Relaxed structures: NbTe4

In NbTe4, one Nb atom in 8 was replaced by Rh or Lu. All runs used one cell of 40 atoms, in which the atoms and the lattice relaxed.

NbTe4 (started in C2/c), relaxed in BEEF-vdW (VASP):
{"group": "P4/mcc", "cell": {"a": 6.672, "c": 6.936}, "sites": [["Nb", "2a", 0, 0, 0.25], ["Te", "8m", 0.14, 0.322, 0]]}

Rh substituting for Nb in NbTe4 (C2/c), 1 in 8, relaxed in PBEsol (our DFT code):
{"group": "C2", "cell": {"a": 13.732, "b": 18.329, "c": 11.349, "beta": 126.09}, "sites": [["Nb", "2a", 0, 0.3748, 0], ["Nb", "2a", 0, 0.8701, 0], ["Nb", "2b", 0, 0.1234, 0.5], ["Nb", "4c", 0.2252, 0.1246, 0.4972], ["Nb", "4c", 0.2393, 0.3738, 0.9989], ["Rh", "2b", 0, 0.6669, 0.5], ["Te", "4c", 0.0001, 0.0772, 0.2565], ["Te", "4c", 0.0075, 0.4235, 0.7659], ["Te", "4c", 0.0122, 0.9174, 0.765], ["Te", "4c", 0.0247, 0.5884, 0.3133], ["Te", "4c", 0.0679, 0.2442, 0.4003], ["Te", "4c", 0.0807, 0.7564, 0.9066], ["Te", "4c", 0.0831, 0.2538, 0.918], ["Te", "4c", 0.0968, 0.7501, 0.4099], ["Te", "4c", 0.1646, 0.4949, 0.0791], ["Te", "4c", 0.1651, 0.986, 0.0883], ["Te", "4c", 0.1704, 0.0045, 0.6008], ["Te", "4c", 0.1889, 0.5043, 0.5981], ["Te", "4c", 0.2313, 0.6599, 0.7146], ["Te", "4c", 0.2339, 0.3244, 0.232], ["Te", "4c", 0.2381, 0.1695, 0.7406], ["Te", "4c", 0.2436, 0.8293, 0.235]]}

Rh substituting for Nb in NbTe4 (C2/c), 1 in 8, relaxed in BEEF-vdW (VASP):
{"group": "C2", "cell": {"a": 14.076, "b": 18.877, "c": 11.608, "beta": 125.83}, "sites": [["Nb", "2a", 0, 0.1209, 0], ["Nb", "2a", 0, 0.6266, 0], ["Nb", "2b", 0, 0.3738, 0.5], ["Nb", "4c", 0.2226, 0.3738, 0.4975], ["Nb", "4c", 0.2383, 0.6253, 0.9988], ["Rh", "2b", 0, 0.911, 0.5], ["Te", "4c", 0.0011, 0.3273, 0.2595], ["Te", "4c", 0.0091, 0.6755, 0.769], ["Te", "4c", 0.0159, 0.168, 0.7685], ["Te", "4c", 0.0291, 0.8395, 0.3067], ["Te", "4c", 0.0681, 0.4919, 0.3985], ["Te", "4c", 0.0806, 0.0106, 0.9064], ["Te", "4c", 0.0854, 0.5068, 0.9227], ["Te", "4c", 0.0959, 0.9937, 0.4108], ["Te", "4c", 0.1631, 0.7451, 0.0762], ["Te", "4c", 0.1638, 0.2344, 0.089], ["Te", "4c", 0.1703, 0.2562, 0.6038], ["Te", "4c", 0.1902, 0.7582, 0.602], ["Te", "4c", 0.23, 0.9056, 0.7107], ["Te", "4c", 0.2304, 0.5739, 0.2263], ["Te", "4c", 0.235, 0.4196, 0.7381], ["Te", "4c", 0.2421, 0.0782, 0.2301]]}

Rh substituting for Nb in NbTe4 (C2/c), 1 in 8, relaxed in r2SCAN (our DFT code):
{"group": "C2", "cell": {"a": 14.051, "b": 18.759, "c": 11.546, "beta": 125.93}, "sites": [["Nb", "2a", 0, 0.3764, 0], ["Nb", "2a", 0, 0.8708, 0], ["Nb", "2b", 0, 0.1236, 0.5], ["Nb", "4c", 0.2219, 0.1238, 0.4967], ["Nb", "4c", 0.2375, 0.3751, 0.9988], ["Rh", "2b", 0, 0.6631, 0.5], ["Te", "4c", 0.001, 0.0766, 0.2597], ["Te", "4c", 0.0099, 0.4266, 0.7704], ["Te", "4c", 0.0163, 0.919, 0.7689], ["Te", "4c", 0.0302, 0.5901, 0.3115], ["Te", "4c", 0.067, 0.2415, 0.3963], ["Te", "4c", 0.0799, 0.7608, 0.9054], ["Te", "4c", 0.0851, 0.2568, 0.9221], ["Te", "4c", 0.0931, 0.7444, 0.4078], ["Te", "4c", 0.1627, 0.4948, 0.0756], ["Te", "4c", 0.1639, 0.9835, 0.0895], ["Te", "4c", 0.172, 0.0068, 0.6061], ["Te", "4c", 0.1922, 0.5084, 0.6052], ["Te", "4c", 0.2279, 0.6555, 0.7088], ["Te", "4c", 0.2299, 0.3228, 0.2253], ["Te", "4c", 0.235, 0.1698, 0.7374], ["Te", "4c", 0.2417, 0.8269, 0.229]]}

Rh substituting for Nb in NbTe4 (C2/c), 1 in 8, relaxed in HSE06 (VASP):
{"group": "C2", "cell": {"a": 13.852, "b": 18.463, "c": 11.378, "beta": 125.85}, "sites": [["Nb", "2a", 0, 0.3771, 0], ["Nb", "2a", 0, 0.8705, 0], ["Nb", "2b", 0, 0.1241, 0.5], ["Nb", "4c", 0.2236, 0.1239, 0.498], ["Nb", "4c", 0.2393, 0.3756, 0.9993], ["Rh", "2b", 0, 0.6593, 0.5], ["Te", "4c", 0.0013, 0.0771, 0.2588], ["Te", "4c", 0.0088, 0.4263, 0.7659], ["Te", "4c", 0.0154, 0.9194, 0.7678], ["Te", "4c", 0.0273, 0.5877, 0.3031], ["Te", "4c", 0.0689, 0.243, 0.3987], ["Te", "4c", 0.0805, 0.7592, 0.905], ["Te", "4c", 0.0833, 0.2572, 0.9189], ["Te", "4c", 0.0931, 0.7438, 0.4083], ["Te", "4c", 0.1631, 0.9856, 0.0892], ["Te", "4c", 0.165, 0.4956, 0.08], ["Te", "4c", 0.1705, 0.0055, 0.6041], ["Te", "4c", 0.193, 0.5063, 0.6054], ["Te", "4c", 0.2296, 0.6567, 0.711], ["Te", "4c", 0.2313, 0.3234, 0.2283], ["Te", "4c", 0.2353, 0.1705, 0.7397], ["Te", "4c", 0.242, 0.8275, 0.2307]]}

Lu substituting for Nb in NbTe4 (C2/c), 1 in 8, relaxed in PBEsol (our DFT code):
{"group": "F222", "cell": {"a": 13.772, "b": 18.358, "c": 18.36}, "sites": [["Lu", "4b", 0, 0, 0.5], ["Nb", "4a", 0, 0, 0], ["Nb", "4c", 0.25, 0.25, 0.25], ["Nb", "4d", 0.25, 0.25, 0.75], ["Nb", "8e", 0.2298, 0, 0], ["Nb", "8j", 0.0109, 0.25, 0.25], ["Te", "16k", 0.1189, 0.1193, 0.953], ["Te", "16k", 0.1195, 0.0462, 0.1197], ["Te", "16k", 0.122, 0.1341, 0.7937], ["Te", "16k", 0.1248, 0.2035, 0.635], ["Te", "16k", 0.1267, 0.2052, 0.1313], ["Te", "16k", 0.1295, 0.1322, 0.2975], ["Te", "16k", 0.1371, 0.0462, 0.618], ["Te", "16k", 0.1373, 0.118, 0.4551]]}

Lu substituting for Nb in NbTe4 (C2/c), 1 in 8, relaxed in BEEF-vdW (VASP):
{"group": "F222", "cell": {"a": 14.112, "b": 18.811, "c": 18.824}, "sites": [["Lu", "4d", 0.25, 0.25, 0.75], ["Nb", "4a", 0, 0, 0], ["Nb", "4b", 0, 0, 0.5], ["Nb", "4c", 0.25, 0.25, 0.25], ["Nb", "8e", 0.2374, 0, 0.5], ["Nb", "8j", 0.0222, 0.25, 0.25], ["Te", "16k", 0.112, 0.1337, 0.7048], ["Te", "16k", 0.1124, 0.2034, 0.8662], ["Te", "16k", 0.12, 0.1164, 0.548], ["Te", "16k", 0.1234, 0.045, 0.3827], ["Te", "16k", 0.125, 0.0469, 0.8868], ["Te", "16k", 0.1287, 0.1141, 0.0436], ["Te", "16k", 0.1309, 0.2037, 0.3684], ["Te", "16k", 0.1316, 0.1321, 0.2027]]}

Lu substituting for Nb in NbTe4 (C2/c), 1 in 8, relaxed in r2SCAN (our DFT code):
{"group": "F222", "cell": {"a": 14.094, "b": 18.68, "c": 18.696}, "sites": [["Lu", "4c", 0.25, 0.25, 0.25], ["Nb", "4a", 0, 0, 0], ["Nb", "4b", 0, 0, 0.5], ["Nb", "4d", 0.25, 0.25, 0.75], ["Nb", "8e", 0.2362, 0, 0], ["Nb", "8j", 0.0228, 0.25, 0.75], ["Te", "16k", 0.1123, 0.1343, 0.2042], ["Te", "16k", 0.1127, 0.2028, 0.3654], ["Te", "16k", 0.1198, 0.1161, 0.0487], ["Te", "16k", 0.1233, 0.0457, 0.8828], ["Te", "16k", 0.125, 0.0478, 0.3874], ["Te", "16k", 0.129, 0.1136, 0.5441], ["Te", "16k", 0.1309, 0.2029, 0.8682], ["Te", "16k", 0.1317, 0.1323, 0.7018]]}

Lu substituting for Nb in NbTe4 (C2/c), 1 in 8, relaxed in HSE06 (VASP):
{"group": "F222", "cell": {"a": 13.903, "b": 18.468, "c": 18.47}, "sites": [["Lu", "4c", 0.25, 0.25, 0.25], ["Nb", "4a", 0, 0, 0], ["Nb", "4b", 0, 0, 0.5], ["Nb", "4d", 0.25, 0.25, 0.75], ["Nb", "8e", 0.2381, 0, 0], ["Nb", "8j", 0.022, 0.25, 0.75], ["Te", "16k", 0.1112, 0.1326, 0.2036], ["Te", "16k", 0.1115, 0.2027, 0.3675], ["Te", "16k", 0.12, 0.1167, 0.0485], ["Te", "16k", 0.1235, 0.0457, 0.8824], ["Te", "16k", 0.1248, 0.0478, 0.3863], ["Te", "16k", 0.1285, 0.1145, 0.545], ["Te", "16k", 0.1308, 0.2027, 0.8687], ["Te", "16k", 0.1314, 0.1314, 0.7021]]}
